Relaxed structures: NbNi3

A uniaxial stress strained NbNi3 along [110]. Positive strain is tensile. The atoms and the rest of the lattice relaxed, so that the only stress is the imposed one.

NbNi3 (I4/mmm), relaxed in SG4 (VASP):
{"group": "I4/mmm", "cell": {"a": 3.592, "c": 7.391}, "sites": [["Nb", "2a", 0, 0, 0], ["Ni", "2b", 0, 0, 0.5], ["Ni", "4d", 0, 0.5, 0.25]]}

NbNi3 (I4/mmm), relaxed in r2SCAN+SOC (our DFT code):
{"group": "I4/mmm", "cell": {"a": 3.607, "c": 7.415}, "sites": [["Nb", "2a", 0, 0, 0], ["Ni", "2b", 0, 0, 0.5], ["Ni", "4d", 0, 0.5, 0.25]]}

NbNi3 (I4/mmm), relaxed in HISS (our DFT code):
{"group": "I4/mmm", "cell": {"a": 3.572, "c": 7.384}, "sites": [["Nb", "2a", 0, 0, 0], ["Ni", "2b", 0, 0, 0.5], ["Ni", "4d", 0, 0.5, 0.25]]}

NbNi3 (I4/mmm), relaxed in vdW-DF-cx (SIESTA):
{"group": "I4/mmm", "cell": {"a": 3.595, "c": 7.382}, "sites": [["Nb", "2a", 0, 0, 0], ["Ni", "2b", 0, 0, 0.5], ["Ni", "4d", 0, 0.5, 0.25]]}

NbNi3 (I4/mmm), -0.5% uniaxial strain along [110], relaxed in r2SCAN (our DFT code):
{"group": "Fmmm", "cell": {"a": 5.075, "b": 5.105, "c": 7.431}, "sites": [["Nb", "4a", 0, 0, 0], ["Ni", "4b", 0, 0, 0.5], ["Ni", "8f", 0.25, 0.25, 0.25]]}

NbNi3 (I4/mmm), -0.5% uniaxial strain along [110], relaxed in PBEsol (our DFT code):
{"group": "Fmmm", "cell": {"a": 5.054, "b": 5.084, "c": 7.404}, "sites": [["Nb", "4a", 0, 0, 0], ["Ni", "4b", 0, 0, 0.5], ["Ni", "8f", 0.25, 0.25, 0.25]]}

NbNi3 (I4/mmm), -0.5% uniaxial strain along [110], relaxed in LDA (VASP):
{"group": "Fmmm", "cell": {"a": 5.023, "b": 5.052, "c": 7.363}, "sites": [["Nb", "4a", 0, 0, 0], ["Ni", "4b", 0, 0, 0.5], ["Ni", "8f", 0.25, 0.25, 0.25]]}

NbNi3 (I4/mmm), -0.5% uniaxial strain along [110], relaxed in r2SCAN+SOC (our DFT code):
{"group": "Fmmm", "cell": {"a": 5.075, "b": 5.105, "c": 7.431}, "sites": [["Nb", "4a", 0, 0, 0], ["Ni", "4b", 0, 0, 0.5], ["Ni", "8f", 0.25, 0.25, 0.25]]}

NbNi3 (I4/mmm), +0.5% uniaxial strain along [110], relaxed in r2SCAN (our DFT code):
{"group": "Fmmm", "cell": {"a": 5.096, "b": 5.126, "c": 7.399}, "sites": [["Nb", "4a", 0, 0, 0], ["Ni", "4b", 0, 0, 0.5], ["Ni", "8f", 0.25, 0.25, 0.25]]}

NbNi3 (I4/mmm), +0.5% uniaxial strain along [110], relaxed in PBEsol (our DFT code):
{"group": "Fmmm", "cell": {"a": 5.076, "b": 5.105, "c": 7.372}, "sites": [["Nb", "4a", 0, 0, 0], ["Ni", "4b", 0, 0, 0.5], ["Ni", "8f", 0.25, 0.25, 0.25]]}

NbNi3 (I4/mmm), +0.5% uniaxial strain along [110], relaxed in LDA (VASP):
{"group": "Fmmm", "cell": {"a": 5.045, "b": 5.074, "c": 7.329}, "sites": [["Nb", "4a", 0, 0, 0], ["Ni", "4b", 0, 0, 0.5], ["Ni", "8f", 0.25, 0.25, 0.25]]}

NbNi3 (I4/mmm), +0.5% uniaxial strain along [110], relaxed in r2SCAN+SOC (our DFT code):
{"group": "Fmmm", "cell": {"a": 5.096, "b": 5.126, "c": 7.399}, "sites": [["Nb", "4a", 0, 0, 0], ["Ni", "4b", 0, 0, 0.5], ["Ni", "8f", 0.25, 0.25, 0.25]]}

NbNi3 (I4/mmm), +1% uniaxial strain along [110], relaxed in r2SCAN (our DFT code):
{"group": "Fmmm", "cell": {"a": 5.092, "b": 5.151, "c": 7.382}, "sites": [["Nb", "4a", 0, 0, 0], ["Ni", "4b", 0, 0, 0.5], ["Ni", "8f", 0.25, 0.25, 0.25]]}

NbNi3 (I4/mmm), +1% uniaxial strain along [110], relaxed in PBEsol (our DFT code):
{"group": "Fmmm", "cell": {"a": 5.072, "b": 5.131, "c": 7.355}, "sites": [["Nb", "4a", 0, 0, 0], ["Ni", "4b", 0, 0, 0.5], ["Ni", "8f", 0.25, 0.25, 0.25]]}

NbNi3 (I4/mmm), +1% uniaxial strain along [110], relaxed in LDA (VASP):
{"group": "Fmmm", "cell": {"a": 5.041, "b": 5.099, "c": 7.311}, "sites": [["Nb", "4a", 0, 0, 0], ["Ni", "4b", 0, 0, 0.5], ["Ni", "8f", 0.25, 0.25, 0.25]]}

NbNi3 (I4/mmm), +1% uniaxial strain along [110], relaxed in SG4 (VASP):
{"group": "Fmmm", "cell": {"a": 5.073, "b": 5.131, "c": 7.357}, "sites": [["Nb", "4a", 0, 0, 0], ["Ni", "4b", 0, 0, 0.5], ["Ni", "8f", 0.25, 0.25, 0.25]]}

NbNi3 (I4/mmm), +1% uniaxial strain along [110], relaxed in r2SCAN+SOC (our DFT code):
{"group": "Fmmm", "cell": {"a": 5.092, "b": 5.152, "c": 7.382}, "sites": [["Nb", "4a", 0, 0, 0], ["Ni", "4b", 0, 0, 0.5], ["Ni", "8f", 0.25, 0.25, 0.25]]}

NbNi3 (I4/mmm), +1% uniaxial strain along [110], relaxed in HSE06 (our DFT code):
{"group": "Fmmm", "cell": {"a": 5.063, "b": 5.125, "c": 7.388}, "sites": [["Nb", "4a", 0, 0, 0], ["Ni", "4b", 0, 0, 0.5], ["Ni", "8f", 0.25, 0.25, 0.25]]}

NbNi3 (I4/mmm), +1% uniaxial strain along [110], relaxed in HISS (our DFT code):
{"group": "Fmmm", "cell": {"a": 5.039, "b": 5.102, "c": 7.356}, "sites": [["Nb", "4a", 0, 0, 0], ["Ni", "4b", 0, 0, 0.5], ["Ni", "8f", 0.25, 0.25, 0.25]]}

NbNi3 (I4/mmm), +1% uniaxial strain along [110], relaxed in vdW-DF-cx (SIESTA):
{"group": "Fmmm", "cell": {"a": 5.08, "b": 5.134, "c": 7.345}, "sites": [["Nb", "4a", 0, 0, 0], ["Ni", "4b", 0, 0, 0.5], ["Ni", "8f", 0.25, 0.25, 0.25]]}

NbNi3 (I4/mmm), +1% uniaxial strain along [110], other dimensions held, relaxed in r2SCAN (our DFT code):
{"group": "Fmmm", "cell": {"a": 5.1, "b": 5.151, "c": 7.415}, "sites": [["Nb", "4a", 0, 0, 0], ["Ni", "4b", 0, 0, 0.5], ["Ni", "8f", 0.25, 0.25, 0.25]]}

NbNi3 (I4/mmm), +1% uniaxial strain along [110], other dimensions held, relaxed in PBEsol (our DFT code):
{"group": "Fmmm", "cell": {"a": 5.08, "b": 5.131, "c": 7.388}, "sites": [["Nb", "4a", 0, 0, 0], ["Ni", "4b", 0, 0, 0.5], ["Ni", "8f", 0.25, 0.25, 0.25]]}

NbNi3 (I4/mmm), +1% uniaxial strain along [110], other dimensions held, relaxed in LDA (VASP):
{"group": "Fmmm", "cell": {"a": 5.048, "b": 5.099, "c": 7.346}, "sites": [["Nb", "4a", 0, 0, 0], ["Ni", "4b", 0, 0, 0.5], ["Ni", "8f", 0.25, 0.25, 0.25]]}

NbNi3 (I4/mmm), +1% uniaxial strain along [110], other dimensions held, relaxed in r2SCAN+SOC (our DFT code):
{"group": "Fmmm", "cell": {"a": 5.101, "b": 5.152, "c": 7.415}, "sites": [["Nb", "4a", 0, 0, 0], ["Ni", "4b", 0, 0, 0.5], ["Ni", "8f", 0.25, 0.25, 0.25]]}
